Relaxed structures: Bi2Sb2Se3Te3

In Bi2Sb2Se3Te3, every Sb atom was replaced by Ga, As or In. Each began in the structure of Bi2Sb2Se3Te3, and the atoms and the lattice relaxed within its symmetry.

Bi2Sb2Se3Te3 (R3m), relaxed in r2SCAN+rVV10 (VASP):
{"group": "R3m", "cell": {"a": 4.221, "c": 60.212}, "sites": [["Bi", "3a", 0, 0, 0.1971], ["Bi", "3a", 0, 0, 0.701], ["Sb", "3a", 0, 0, 0.2988], ["Sb", "3a", 0, 0, 0.8027], ["Se", "3a", 0, 0, 0.3931], ["Se", "3a", 0, 0, 0.4991], ["Se", "3a", 0, 0, 0.6082], ["Te", "3a", 0, 0, 0.1075], ["Te", "3a", 0, 0, 0.8937], ["Te", "3a", 0, 0, 0.9989]]}

Bi2Sb2Se3Te3 (R3m), relaxed in rev-vdW-DF2 (VASP):
{"group": "R3m", "cell": {"a": 4.246, "c": 59.08}, "sites": [["Bi", "3a", 0, 0, 0.1978], ["Bi", "3a", 0, 0, 0.7016], ["Sb", "3a", 0, 0, 0.298], ["Sb", "3a", 0, 0, 0.8022], ["Se", "3a", 0, 0, 0.3946], ["Se", "3a", 0, 0, 0.4992], ["Se", "3a", 0, 0, 0.6065], ["Te", "3a", 0, 0, 0.1061], ["Te", "3a", 0, 0, 0.8953], ["Te", "3a", 0, 0, 0.9989]]}

Bi2Ga2Se3Te3 (R3m), unstable to distortion according to a learned potential, relaxed in rev-vdW-DF2 (VASP):
{"group": "R3m", "cell": {"a": 4.094, "c": 57.925}, "sites": [["Bi", "3a", 0, 0, 0.2993], ["Bi", "3a", 0, 0, 0.8031], ["Ga", "3a", 0, 0, 0.1991], ["Ga", "3a", 0, 0, 0.7027], ["Se", "3a", 0, 0, 0.3898], ["Se", "3a", 0, 0, 0.5037], ["Se", "3a", 0, 0, 0.6046], ["Te", "3a", 0, 0, 0.0041], ["Te", "3a", 0, 0, 0.1039], ["Te", "3a", 0, 0, 0.8897]]}

Bi2As2Se3Te3 (R3m), relaxed in rev-vdW-DF2 (VASP):
{"group": "R3m", "cell": {"a": 4.123, "c": 57.985}, "sites": [["As", "3a", 0, 0, 0.2979], ["As", "3a", 0, 0, 0.8021], ["Bi", "3a", 0, 0, 0.1972], ["Bi", "3a", 0, 0, 0.7008], ["Se", "3a", 0, 0, 0.3956], ["Se", "3a", 0, 0, 0.4971], ["Se", "3a", 0, 0, 0.6084], ["Te", "3a", 0, 0, 0.1085], ["Te", "3a", 0, 0, 0.8964], ["Te", "3a", 0, 0, 0.9961]]}

Bi2In2Se3Te3 (R3m), relaxed in rev-vdW-DF2 (VASP):
{"group": "R3m", "cell": {"a": 4.224, "c": 58.414}, "sites": [["Bi", "3a", 0, 0, 0.1975], ["Bi", "3a", 0, 0, 0.7014], ["In", "3a", 0, 0, 0.2976], ["In", "3a", 0, 0, 0.8013], ["Se", "3a", 0, 0, 0.3944], ["Se", "3a", 0, 0, 0.4977], ["Se", "3a", 0, 0, 0.6089], ["Te", "3a", 0, 0, 0.1083], ["Te", "3a", 0, 0, 0.8952], ["Te", "3a", 0, 0, 0.9978]]}

Bi2Ga2Se3Te3 (R3m), held on the lattice of Bi2Sb2Se3Te3, relaxed in r2SCAN+rVV10 (VASP):
{"group": "R3m", "cell": {"a": 4.22, "c": 60.208}, "sites": [["Bi", "3a", 0, 0, 0.1958], ["Bi", "3a", 0, 0, 0.6983], ["Ga", "3a", 0, 0, 0.2987], ["Ga", "3a", 0, 0, 0.8029], ["Se", "3a", 0, 0, 0.3902], ["Se", "3a", 0, 0, 0.4975], ["Se", "3a", 0, 0, 0.6136], ["Te", "3a", 0, 0, 0.1147], ["Te", "3a", 0, 0, 0.8924], ["Te", "3a", 0, 0, 0.9959]]}

Bi2Ga2Se3Te3 (R3m), held on the lattice of Bi2Sb2Se3Te3, relaxed in rev-vdW-DF2 (VASP):
{"group": "R3m", "cell": {"a": 4.246, "c": 59.036}, "sites": [["Bi", "3a", 0, 0, 0.3012], ["Bi", "3a", 0, 0, 0.8031], ["Ga", "3a", 0, 0, 0.1975], ["Ga", "3a", 0, 0, 0.7027], ["Se", "3a", 0, 0, 0.3887], ["Se", "3a", 0, 0, 0.502], ["Se", "3a", 0, 0, 0.6083], ["Te", "3a", 0, 0, 0.0044], ["Te", "3a", 0, 0, 0.1055], ["Te", "3a", 0, 0, 0.8866]]}
